Relaxed structures: NaH

Biaxial strain was applied to NaH in the (001) plane. Positive strain is tensile. The atoms and the rest of the lattice relaxed, so that the only stress is the imposed one.

NaH (Fm-3m), relaxed in SCAN (GPAW):
{"group": "Fm-3m", "cell": {"a": 4.779}, "sites": [["H", "4b", 0, 0, 0.5], ["Na", "4a", 0, 0, 0]]}

NaH (Fm-3m), relaxed in LDA (CP2K):
{"group": "Fm-3m", "cell": {"a": 4.671}, "sites": [["H", "4b", 0, 0, 0.5], ["Na", "4a", 0, 0, 0]]}

NaH (Fm-3m), -1% biaxial strain in the (001) plane, relaxed in PBEsol (Quantum ESPRESSO):
{"group": "I4/mmm", "cell": {"a": 3.356, "c": 4.82}, "sites": [["H", "2b", 0, 0, 0.5], ["Na", "2a", 0, 0, 0]]}

NaH (Fm-3m), -1% biaxial strain in the (001) plane, relaxed in SCAN (GPAW):
{"group": "I4/mmm", "cell": {"a": 3.345, "c": 4.802}, "sites": [["H", "2b", 0, 0, 0.5], ["Na", "2a", 0, 0, 0]]}

NaH (Fm-3m), -1% biaxial strain in the (001) plane, relaxed in LDA (CP2K):
{"group": "I4/mmm", "cell": {"a": 3.27, "c": 4.689}, "sites": [["H", "2b", 0, 0, 0.5], ["Na", "2a", 0, 0, 0]]}

NaH (Fm-3m), -0.5% biaxial strain in the (001) plane, relaxed in PBEsol (Quantum ESPRESSO):
{"group": "I4/mmm", "cell": {"a": 3.373, "c": 4.807}, "sites": [["H", "2b", 0, 0, 0.5], ["Na", "2a", 0, 0, 0]]}

NaH (Fm-3m), -0.5% biaxial strain in the (001) plane, relaxed in SCAN (GPAW):
{"group": "I4/mmm", "cell": {"a": 3.362, "c": 4.791}, "sites": [["H", "2b", 0, 0, 0.5], ["Na", "2a", 0, 0, 0]]}

NaH (Fm-3m), -0.5% biaxial strain in the (001) plane, relaxed in LDA (CP2K):
{"group": "I4/mmm", "cell": {"a": 3.286, "c": 4.68}, "sites": [["H", "2b", 0, 0, 0.5], ["Na", "2a", 0, 0, 0]]}

NaH (Fm-3m), +0.5% biaxial strain in the (001) plane, relaxed in PBEsol (Quantum ESPRESSO):
{"group": "I4/mmm", "cell": {"a": 3.407, "c": 4.782}, "sites": [["H", "2b", 0, 0, 0.5], ["Na", "2a", 0, 0, 0]]}

NaH (Fm-3m), +0.5% biaxial strain in the (001) plane, relaxed in SCAN (GPAW):
{"group": "I4/mmm", "cell": {"a": 3.396, "c": 4.767}, "sites": [["H", "2b", 0, 0, 0.5], ["Na", "2a", 0, 0, 0]]}

NaH (Fm-3m), +0.5% biaxial strain in the (001) plane, relaxed in LDA (CP2K):
{"group": "I4/mmm", "cell": {"a": 3.319, "c": 4.662}, "sites": [["H", "2b", 0, 0, 0.5], ["Na", "2a", 0, 0, 0]]}

NaH (Fm-3m), +1% biaxial strain in the (001) plane, relaxed in PBEsol (Quantum ESPRESSO):
{"group": "I4/mmm", "cell": {"a": 3.424, "c": 4.77}, "sites": [["H", "2b", 0, 0, 0.5], ["Na", "2a", 0, 0, 0]]}

NaH (Fm-3m), +1% biaxial strain in the (001) plane, other dimensions held, relaxed in PBEsol (Quantum ESPRESSO):
{"group": "I4/mmm", "cell": {"a": 3.424, "c": 4.795}, "sites": [["H", "2b", 0, 0, 0.5], ["Na", "2a", 0, 0, 0]]}

NaH (Fm-3m), +1% biaxial strain in the (001) plane, other dimensions held, relaxed in SCAN (GPAW):
{"group": "I4/mmm", "cell": {"a": 3.413, "c": 4.779}, "sites": [["H", "2b", 0, 0, 0.5], ["Na", "2a", 0, 0, 0]]}

NaH (Fm-3m), +1% biaxial strain in the (001) plane, other dimensions held, relaxed in LDA (CP2K):
{"group": "I4/mmm", "cell": {"a": 3.336, "c": 4.671}, "sites": [["H", "2b", 0, 0, 0.5], ["Na", "2a", 0, 0, 0]]}
